Crystal record: MgHg2Sn2Se5 (R3m)

MgHg2Sn2Se5 was built from MgCd2Sn2Se5 (R3m; itself made from CdSe by substitution) by replacing Cd by Hg.

Structure relaxed by r2SCAN in our DFT code. Relaxed separately: PBEsol (our DFT code) and the machine-learned potential PET-OMat-S.

Computing times, on virtual CPUs of a shared AMD EPYC server
Method | k-points | One run
r2SCAN (our DFT code) | 8×8×8 | 3.5 min on 1 CPU
PBEsol (our DFT code) | 8×8×8 | 2.5 min on 1 CPU
HSE06 (our DFT code) | 8×8×8 | 2.3 min on 16 CPUs
PET-OMat-S | n/a | under 1 s on 1 CPU
One run is the wall time to compute the 10-atom cell from scratch, at fixed geometry with those k-points, plus any analysis of its bands, orbitals and charges, which differs between methods.

A machine-learned potential finds that this structure, once disturbed, distorts and gains at least 48 meV per atom. The density of states is a broadened average over interpolated bands, and can be 20% or more from the value at the Fermi level itself.

Method | Formation energy (eV/atom) | Volume per atom (Å³) | Density of states at E_F (states/eV per atom) | Highest phonon at Γ (cm⁻¹)
r2SCAN | −0.488 | 24.47 | 0.18 | 224
PBEsol | −0.461 | 23.73 | 0.20 | 224
PET-OMat-S | −0.420 | 25.19 | n/a | 211

It has no band gap in r2SCAN, and the states at the Fermi level are mainly Se p and Sn s. It has none in HSE06 either. Local-orbital rev-vdW-DF2 in the program CP2K has no result, as it failed a test of convergence.

At 0 K, r2SCAN finds a vibration that is very soft or unstable, though PBEsol finds no imaginary vibration at the zone centre.

{"space_group": "R3m (No. 160, hexagonal axes)", "abc_angstrom": [4.102, 4.102, 50.37], "angles": [90, 90, 120], "sites": [["Mg", "3a", 0, 0, 0.8035], ["Se", "3a", 0, 0, 0.2977], ["Se", "3a", 0, 0, 0.8985], ["Se", "3a", 0, 0, 0.4978], ["Se", "3a", 0, 0, 0.1057], ["Se", "3a", 0, 0, 0.7007], ["Hg", "3a", 0, 0, 0.596], ["Hg", "3a", 0, 0, 0.1993], ["Sn", "3a", 0, 0, 0.9976], ["Sn", "3a", 0, 0, 0.4031]]}